Crystal record: Cu2ScAlSe4 (Aem2)

Cu2ScAlSe4 was derived from Cu2InAlSe4 (I-42m) by rearranging the Cu and In atoms into a pattern of space group Aem2, then replacing In by Sc.

The geometry is from r2SCAN (VASP, 500 eV cutoff) under symmetry constraints. Single-point runs followed with the hybrid HSE06 (VASP). Values from PBEsol (GPAW) follow a separate relaxation.

Computing times, on virtual CPUs of a shared AMD EPYC server
Method | k-points | One run
r2SCAN (VASP) | 4×4×3 | not given
r2SCAN (GPAW) | 4×4×3 | 17 min on 8 CPUs
PBEsol (GPAW) | 4×4×3 | 8 min on 6 CPUs
TASK (GPAW) | 4×4×3 | 24 min on 2 CPUs
HSE06 (VASP) | 2×2×2 | not given
One run is the wall time to compute the 16-atom cell from scratch, at fixed geometry with those k-points, plus any analysis of its bands, orbitals and charges, which differs between methods.

data_Cu2ScAlSe4
_symmetry_space_group_name_H-M 'Aem2'
_symmetry_Int_Tables_number 39
_cell_length_a 7.925
_cell_length_b 8.096
_cell_length_c 11.44
_cell_angle_alpha 90
_cell_angle_beta 90
_cell_angle_gamma 90
loop_
_atom_site_label
_atom_site_fract_x
_atom_site_fract_y
_atom_site_fract_z
Al1 0.277 0.25 0.2472
Cu1 0.5 0 0.0087
Sc1 0 0 0.4935
Se1 0.2655 0.006 0.3679
Se2 0.5087 0.25 0.1209
Se3 0.0083 0.25 0.1377
Cu2 0.7421 0.25 0.2561

Sc has 4 Se at 2.55 to 2.61 Å; Al has 4 Se at 2.34 to 2.47 Å; Cu has 4 Se at 2.40 to 2.51 Å.

Property | Method and value
Band gap (eV) | r2SCAN gives 0.50, HSE06 gives 1.21, PBEsol gives 0.26
Formation energy (eV/atom) | r2SCAN gives −0.912, PBEsol gives −0.734
Volume per atom (Å³) | r2SCAN gives 22.94, PBEsol gives 22.49
Harmonic-mean electron mass (m_e) | r2SCAN gives 0.417

In r2SCAN the gap is nearly direct; the valence edge is mainly Cu d and Se p; the conduction edge is mainly Sc d.

At 0 K, the machine-learned potential PET-OMAD-S finds no imaginary vibration in a supercell of 64 atoms.